Relaxed structures: PtI2Br

Biaxial strain was applied to PtI2Br in the (001) plane. Positive strain is tensile. Indices refer to the conventional cell of the ordered crystal (C2/c). The atoms and the rest of the lattice relaxed, so that the only stress is the imposed one.

PtI2Br (C2/c), relaxed in HSE06 (VASP):
{"group": "C2/c", "cell": {"a": 7.348, "b": 12.102, "c": 13.297, "beta": 103.18}, "sites": [["Br", "8f", 0.1924, 0.1167, 0.1268], ["I", "8f", 0.0837, 0.229, 0.619], ["I", "8f", 0.1261, 0.4566, 0.1452], ["Pt", "4c", 0.25, 0.25, 0], ["Pt", "4e", 0, 0.3862, 0.75]]}

PtI2Br (C2/c), -2% biaxial strain in the (001) plane, relaxed in HSE06 (VASP):
{"group": "C2/c", "cell": {"a": 7.14, "b": 11.909, "c": 13.334, "beta": 102.4}, "sites": [["Br", "8f", 0.186, 0.1171, 0.1279], ["I", "8f", 0.0897, 0.227, 0.6188], ["I", "8f", 0.1294, 0.4551, 0.1441], ["Pt", "4c", 0.25, 0.25, 0], ["Pt", "4e", 0, 0.3855, 0.75]]}

PtI2Br (C2/c), -2% biaxial strain in the (001) plane, relaxed in PBEsol (GPAW) (doubtful: it relaxed to a cell whose proportions differ from the given one's by over 8%):
{"group": "C2/c", "cell": {"a": 6.468, "b": 11.424, "c": 13.187, "beta": 100.41}, "sites": [["Br", "8f", 0.1622, 0.1078, 0.6259], ["I", "8f", 0.1228, 0.2312, 0.1193], ["I", "8f", 0.1425, 0.439, 0.6368], ["Pt", "4d", 0.25, 0.25, 0.5], ["Pt", "4e", 0, 0.3939, 0.25]]}

PtI2Br (C2/c), -2% biaxial strain in the (001) plane, relaxed in r2SCAN (VASP):
{"group": "C2/c", "cell": {"a": 6.806, "b": 11.675, "c": 13.268, "beta": 101.1}, "sites": [["Br", "8f", 0.173, 0.1109, 0.1268], ["I", "8f", 0.1071, 0.2306, 0.6178], ["I", "8f", 0.138, 0.4443, 0.1394], ["Pt", "4c", 0.25, 0.25, 0], ["Pt", "4e", 0, 0.3922, 0.75]]}

PtI2Br (C2/c), -1% biaxial strain in the (001) plane, relaxed in HSE06 (VASP):
{"group": "C2/c", "cell": {"a": 7.213, "b": 12.031, "c": 13.289, "beta": 102.65}, "sites": [["Br", "8f", 0.1886, 0.1165, 0.1271], ["I", "8f", 0.0878, 0.2288, 0.6188], ["I", "8f", 0.1287, 0.4556, 0.1445], ["Pt", "4c", 0.25, 0.25, 0], ["Pt", "4e", 0, 0.3864, 0.75]]}

PtI2Br (C2/c), -1% biaxial strain in the (001) plane, relaxed in PBEsol (GPAW) (doubtful: it relaxed to a cell whose proportions differ from the given one's by over 8%):
{"group": "C2/c", "cell": {"a": 6.534, "b": 11.54, "c": 13.106, "beta": 100.44}, "sites": [["Br", "8f", 0.1648, 0.1075, 0.6258], ["I", "8f", 0.1201, 0.2325, 0.1192], ["I", "8f", 0.1418, 0.4388, 0.6369], ["Pt", "4d", 0.25, 0.25, 0.5], ["Pt", "4e", 0, 0.3949, 0.25]]}

PtI2Br (C2/c), -1% biaxial strain in the (001) plane, relaxed in r2SCAN (VASP):
{"group": "C2/c", "cell": {"a": 6.875, "b": 11.794, "c": 13.201, "beta": 101.16}, "sites": [["Br", "8f", 0.1756, 0.1108, 0.1266], ["I", "8f", 0.1046, 0.2318, 0.6176], ["I", "8f", 0.1375, 0.4447, 0.1397], ["Pt", "4c", 0.25, 0.25, 0], ["Pt", "4e", 0, 0.3929, 0.75]]}

PtI2Br (C2/c), +1% biaxial strain in the (001) plane, relaxed in HSE06 (VASP):
{"group": "C2/c", "cell": {"a": 7.361, "b": 12.274, "c": 13.321, "beta": 103.58}, "sites": [["Br", "8f", 0.1924, 0.118, 0.1257], ["I", "8f", 0.0836, 0.2298, 0.62], ["I", "8f", 0.1266, 0.4599, 0.1463], ["Pt", "4c", 0.25, 0.25, 0], ["Pt", "4e", 0, 0.3851, 0.75]]}

PtI2Br (C2/c), +1% biaxial strain in the (001) plane, relaxed in PBEsol (GPAW):
{"group": "C2/c", "cell": {"a": 6.667, "b": 11.773, "c": 12.953, "beta": 100.51}, "sites": [["Br", "8f", 0.1702, 0.1071, 0.6253], ["I", "8f", 0.1147, 0.2352, 0.1187], ["I", "8f", 0.1407, 0.4388, 0.6374], ["Pt", "4d", 0.25, 0.25, 0.5], ["Pt", "4e", 0, 0.3968, 0.25]]}

PtI2Br (C2/c), +1% biaxial strain in the (001) plane, relaxed in r2SCAN (VASP):
{"group": "C2/c", "cell": {"a": 7.015, "b": 12.033, "c": 13.085, "beta": 101.42}, "sites": [["Br", "8f", 0.1806, 0.1106, 0.1259], ["I", "8f", 0.0999, 0.2344, 0.6173], ["I", "8f", 0.1362, 0.4458, 0.1405], ["Pt", "4c", 0.25, 0.25, 0], ["Pt", "4e", 0, 0.394, 0.75]]}

PtI2Br (C2/c), +2% biaxial strain in the (001) plane, relaxed in HSE06 (VASP):
{"group": "C2/c", "cell": {"a": 7.435, "b": 12.395, "c": 13.337, "beta": 104.15}, "sites": [["Br", "8f", 0.1944, 0.1181, 0.1246], ["I", "8f", 0.0821, 0.231, 0.6207], ["I", "8f", 0.1256, 0.4615, 0.1473], ["Pt", "4c", 0.25, 0.25, 0], ["Pt", "4e", 0, 0.3851, 0.75]]}

PtI2Br (C2/c), +2% biaxial strain in the (001) plane, relaxed in PBEsol (GPAW):
{"group": "C2/c", "cell": {"a": 6.733, "b": 11.89, "c": 12.877, "beta": 100.55}, "sites": [["Br", "8f", 0.1728, 0.107, 0.6251], ["I", "8f", 0.1121, 0.2366, 0.1185], ["I", "8f", 0.1402, 0.439, 0.6377], ["Pt", "4d", 0.25, 0.25, 0.5], ["Pt", "4e", 0, 0.3976, 0.25]]}

PtI2Br (C2/c), +2% biaxial strain in the (001) plane, relaxed in r2SCAN (VASP):
{"group": "C2/c", "cell": {"a": 7.084, "b": 12.152, "c": 13.032, "beta": 101.58}, "sites": [["Br", "8f", 0.1831, 0.1107, 0.1254], ["I", "8f", 0.0976, 0.2356, 0.6171], ["I", "8f", 0.1358, 0.4466, 0.1411], ["Pt", "4c", 0.25, 0.25, 0], ["Pt", "4e", 0, 0.3944, 0.75]]}

PtI2Br (C2/c), +2% biaxial strain in the (001) plane, other dimensions held, relaxed in HSE06 (VASP):
{"group": "C2/c", "cell": {"a": 7.433, "b": 12.395, "c": 13.335, "beta": 103.32}, "sites": [["Br", "8f", 0.1952, 0.1202, 0.127], ["I", "8f", 0.0798, 0.2284, 0.6192], ["I", "8f", 0.1262, 0.464, 0.1468], ["Pt", "4c", 0.25, 0.25, 0], ["Pt", "4e", 0, 0.3825, 0.75]]}

PtI2Br (C2/c), +2% biaxial strain in the (001) plane, other dimensions held, relaxed in PBEsol (GPAW):
{"group": "C2/c", "cell": {"a": 6.733, "b": 11.89, "c": 13.037, "beta": 100.68}, "sites": [["Br", "8f", 0.1738, 0.1081, 0.6248], ["I", "8f", 0.1108, 0.236, 0.1189], ["I", "8f", 0.1396, 0.4402, 0.6385], ["Pt", "4d", 0.25, 0.25, 0.5], ["Pt", "4e", 0, 0.3965, 0.25]]}

PtI2Br (C2/c), +2% biaxial strain in the (001) plane, other dimensions held, relaxed in r2SCAN (VASP):
{"group": "C2/c", "cell": {"a": 7.084, "b": 12.152, "c": 13.154, "beta": 101.51}, "sites": [["Br", "8f", 0.1836, 0.1125, 0.126], ["I", "8f", 0.0961, 0.2339, 0.6173], ["I", "8f", 0.1354, 0.4489, 0.1417], ["Pt", "4c", 0.25, 0.25, 0], ["Pt", "4e", 0, 0.3924, 0.75]]}
